Computed properties of La3RhPt2Sn3 (P-62m)

The starting structure is a calculated one from the Open Quantum Materials Database.

Structure relaxed by r2SCAN in our DFT code. Relaxed separately: PBEsol (our DFT code) and the machine-learned potential PET-MAD-S 1.6.

Computing times, on virtual CPUs of a shared AMD EPYC server
Method | k-points | One run
r2SCAN (our DFT code) | 5×5×8 | 76 s on 1 CPU
r2SCAN (VASP) | 5×5×8 | not given
PBEsol (our DFT code) | 5×5×8 | 44 s on 1 CPU
r2SCAN+SOC (our DFT code) | 5×5×8 | 78 s on 2 CPUs
MS-PBEl (VASP) | 5×5×8 | not given
HSE06 (our DFT code) | 5×5×8 | 61 s on 8 CPUs
PET-MAD-S 1.6 | n/a | under 1 s on 1 CPU
One run is the wall time to compute the 9-atom cell from scratch, at fixed geometry with those k-points, plus any analysis of its bands, orbitals and charges, which differs between methods.

The density of states is a broadened average over interpolated bands, and can be 20% or more from the value at the Fermi level itself.

The crystal is hexagonal (P-62m). Its primitive cell in POSCAR format:
La3RhPt2Sn3
1.0
7.6515 0 0
-3.8257 6.6264 0
0 0 4.192
Rh Sn La Pt
1 3 3 2
Direct
0 0 0
0 0.2427 0.5
0.2427 0 0.5
0.7573 0.7573 0.5
0 0.5841 0
0.5841 0 0
0.4159 0.4159 0
0.6667 0.3333 0.5
0.3333 0.6667 0.5

Property | Method and value
Formation energy (eV/atom) | r2SCAN gives −1.131, PBEsol gives −1.065, PET-MAD-S 1.6 gives −1.123
Volume per atom (Å³) | r2SCAN gives 23.62, PBEsol gives 22.84, PET-MAD-S 1.6 gives 23.67
Bulk modulus (GPa) | PBEsol gives 107, PET-MAD-S 1.6 gives 86
Density of states at E_F (states/eV per atom) | r2SCAN gives 0.33, PBEsol gives 0.35
Shear modulus (GPa) | PBEsol gives 50, PET-MAD-S 1.6 gives 41
Debye temperature from elasticity (K) | PBEsol gives 259, PET-MAD-S 1.6 gives 237
Highest phonon at Γ (cm⁻¹) | PBEsol gives 192, PET-MAD-S 1.6 gives 183

It has no band gap in r2SCAN. It has none in HSE06 either.

At 0 K, PBEsol finds no imaginary vibration at the zone centre.